Relaxed structures: ScTaO4

In ScTaO4, every Sc atom was replaced by Al or Ti. Each began in the structure of ScTaO4, and the atoms and the lattice relaxed within its symmetry.

TiTaO4 (Cmc21), spin-polarized, unstable to distortion according to a learned potential, relaxed in PBEsol (VASP):
{"group": "Cmc2_1", "cell": {"a": 3.64, "b": 15.951, "c": 5.057}, "sites": [["O", "4a", 0, 0.1119, 0.8485], ["O", "4a", 0, 0.2873, 0.4422], ["O", "4a", 0, 0.328, 0.9323], ["O", "4a", 0, 0.4982, 0.9932], ["Ta", "4a", 0, 0.4101, 0.2291], ["Ti", "4a", 0, 0.217, 0.1213]]}
